Crystal record: AlSnSb (P-3m1)

This crystal was modelled from GaGeSb (P-3m1) by replacing Ga by Al, then replacing Ge by Sn.

The geometry is from r2SCAN (VASP, 500 eV cutoff) under symmetry constraints. Single-point runs followed with the hybrid HSE06 (VASP). Values from PBEsol (GPAW) and the machine-learned potential MACE-MPA-0 follow a separate relaxation.

Computing times, on virtual CPUs of a shared Intel Xeon server
Method | k-points | One run
r2SCAN (VASP) | 10×10×4 | not given
r2SCAN (GPAW) | 10×10×4 | 3.6 min on 8 CPUs
PBEsol (GPAW) | 10×10×4 | 3.4 min on 2 CPUs
r2SCAN+rVV10 (VASP) | 10×10×4 | not given
HSE06 (VASP) | 10×10×4 | not given
MACE-MPA-0 | n/a | under 1 s on 1 CPU
One run is the wall time to compute the 6-atom cell from scratch, at fixed geometry with those k-points, plus any analysis of its bands, orbitals and charges, which differs between methods. HSE06 (VASP) takes its exact exchange from every second k-point along each axis.

The HSE06 k-mesh misses a band edge, which was reached by a step of 0.18 eV along the r2SCAN bands. Spin-orbit coupling is left out of the properties listed below, though the crystal holds Sb.

The crystal is trigonal (P-3m1). Its primitive cell in fractional coordinates:
a, b, c = 4.485, 4.485, 11.005 Å; α, β, γ = 90°, 90°, 120°
Al 0 0 0.1173
Al 0 0 0.8827
Sn 0.3333 0.6667 0.4545
Sn 0.6667 0.3333 0.5455
Sb 0.3333 0.6667 0.1972
Sb 0.6667 0.3333 0.8028

Property | r2SCAN | HSE06 | PBEsol | MACE-MPA-0
Band gap (eV) | 0.59 | 0.86 | 0.32 | n/a
Formation energy (eV/atom) | −0.050 | n/a | 0.027 | −0.003
Volume per atom (Å³) | 31.95 | n/a | 31.41 | 32.46
Bulk modulus (GPa) | n/a | n/a | n/a | 44
Harmonic-mean electron mass (m_e) | 0.184 | n/a | 0.167 | n/a
Harmonic-mean hole mass (m_e) | 0.19 | n/a | 0.07 | n/a

In r2SCAN the gap is indirect; the valence edge is mainly Sn p and Sb p. BLYP in the program VASP disagrees on the band gap, giving 0.00 eV. TM in the program VASP has no result, as its relaxation didn't settle in 14 steps.

At 0 K, MACE-MPA-0 finds it unstable, with imaginary vibration in a supercell of 24 atoms (down to 27i cm⁻¹).